Computed properties of Cd2AsPTe6 (Cm)

Cd2AsPTe6 was derived from CdPTe3 (C2/m; itself made from ZnPS3 by substitution) by replacing 50% of the P by As in an ordered pattern.

VASP relaxed the cell in PBE+D3(BJ), with PBE PAW potentials (P, As, Cd, Te), a 450 eV cutoff, Gaussian smearing of 0.1 eV. That geometry also served for mBJ (VASP).

Computing times, on virtual CPUs of a shared server
Method | k-points | One run
PBE+D3(BJ) (VASP) | 5×5×4 | 4.3 min on 2 CPUs
mBJ (VASP) | 5×5×4 | 37 min on 2 CPUs
One run is the wall time to compute the 10-atom cell from scratch, at fixed geometry with those k-points, plus any analysis of its bands, orbitals and charges, which differs between methods.

A machine-learned potential finds that this structure, once disturbed, distorts and gains at least 15 meV per atom. Spin-orbit coupling is left out of the properties listed below, though the crystal holds Te. The formation energy's elemental references include orthorhombic P.

Band gap (eV): PBE+D3(BJ) gives 0.05, mBJ gives 0.41
Formation energy (eV/atom): PBE+D3(BJ) gives −0.005
Volume per atom (Å³): PBE+D3(BJ) gives 30.49

The hybrid HSE06@PBE in the program GPAW has no result, as it needs a gap in the underlying bands, and they have none.

{"space_group": "Cm (No. 8)", "abc_angstrom": [7.017, 12.157, 7.496], "angles": [90, 107.54, 90], "sites": [["As", "2a", 0.0547, 0, 0.1691], ["P", "2a", 0.9455, 0, 0.8307], ["Cd", "4b", 0.4992, 0.1669, 0.9975], ["Te", "4b", 0.2632, 0.1756, 0.2725], ["Te", "4b", 0.2464, 0.3328, 0.7303], ["Te", "2a", 0.2459, 0, 0.7293], ["Te", "2a", 0.7363, 0, 0.2703]]}

Cd has 6 Te at 3.00 to 3.03 Å.